Relaxed structures: MgPd

In MgPd, every Mg atom was replaced by Be or Ca. Each began in the structure of MgPd, and the atoms and the lattice relaxed within its symmetry.

MgPd (Pm-3m), relaxed in LDA (VASP):
{"group": "Pm-3m", "cell": {"a": 3.11}, "sites": [["Mg", "1a", 0, 0, 0], ["Pd", "1b", 0.5, 0.5, 0.5]]}

MgPd (Pm-3m), relaxed in SCAN (GPAW):
{"group": "Pm-3m", "cell": {"a": 3.14}, "sites": [["Mg", "1a", 0, 0, 0], ["Pd", "1b", 0.5, 0.5, 0.5]]}

BePd (Pm-3m), relaxed in PBE (Quantum ESPRESSO):
{"group": "Pm-3m", "cell": {"a": 2.83}, "sites": [["Be", "1a", 0, 0, 0], ["Pd", "1b", 0.5, 0.5, 0.5]]}

CaPd (Pm-3m), relaxed in PBE (Quantum ESPRESSO):
{"group": "Pm-3m", "cell": {"a": 3.537}, "sites": [["Ca", "1a", 0, 0, 0], ["Pd", "1b", 0.5, 0.5, 0.5]]}

CaPd (Pm-3m), relaxed in LDA (VASP):
{"group": "Pm-3m", "cell": {"a": 3.415}, "sites": [["Ca", "1a", 0, 0, 0], ["Pd", "1b", 0.5, 0.5, 0.5]]}

CaPd (Pm-3m), relaxed in SCAN (GPAW):
{"group": "Pm-3m", "cell": {"a": 3.495}, "sites": [["Ca", "1a", 0, 0, 0], ["Pd", "1b", 0.5, 0.5, 0.5]]}
